Ca2ZrSnO6 (I4/m)

Ca2ZrSnO6 was built from Sr2ZrTiO6 (I4/m; itself made from SrTiO3 by substitution) by replacing Sr by Ca, then replacing Ti by Sn.

How was it computed?
The geometry is from PBE (420 eV cutoff) under symmetry constraints. Single-point runs followed with the hybrid PBEsol0. Values from the machine-learned potential SevenNet-l3i5 follow a separate relaxation.

Computing times, on virtual CPUs of a shared Intel Xeon (Granite Rapids) server
Method | k-points | One run
PBE | 8×8×8 | 35 s on 1 CPU
r2SCAN | 8×8×8 | 60 s on 1 CPU
PBEsol0 | 4×4×4 | 4.8 min on 1 CPU
SevenNet-l3i5 | n/a | under 1 s on 1 CPU
One run is the wall time to compute the 10-atom cell from scratch, at fixed geometry with those k-points, plus any analysis of its bands, orbitals and charges, which differs between methods.

A machine-learned potential finds that this structure, once disturbed, distorts and gains at least 62 meV per atom.

Where are the atoms?
The crystal is tetragonal (I4/m). Its primitive cell in POSCAR format:
Ca2ZrSnO6
1.0
-2.8375 2.8375 4.1001
2.8375 -2.8375 4.1001
2.8375 2.8375 -4.1001
O Sn Ca Zr
6 1 2 1
Direct
0.8239 0.3216 0.1455
0.3216 0.1761 0.4978
0.6784 0.8239 0.5022
0.1761 0.6784 0.8545
0.751 0.751 0
0.249 0.249 0
0 0 0
0.75 0.25 0.5
0.25 0.75 0.5
0.5 0.5 0

What does the calculation predict?
Band gap (eV): PBE gives 3.99, PBEsol0 gives 6.34
Formation energy (eV/atom): PBE gives −2.705, SevenNet-l3i5 gives −2.691
Volume per atom (Å³): PBE gives 13.20, SevenNet-l3i5 gives 13.35
Harmonic-mean electron mass (m_e): PBE gives 0.543

In PBE the gap is indirect; the valence edge is mainly O p; the conduction edge is mainly Zr d and Sn s.

What is known of its stability?
At 0 K, SevenNet-l3i5 finds it unstable, with imaginary vibration at the zone centre (down to 170i cm⁻¹).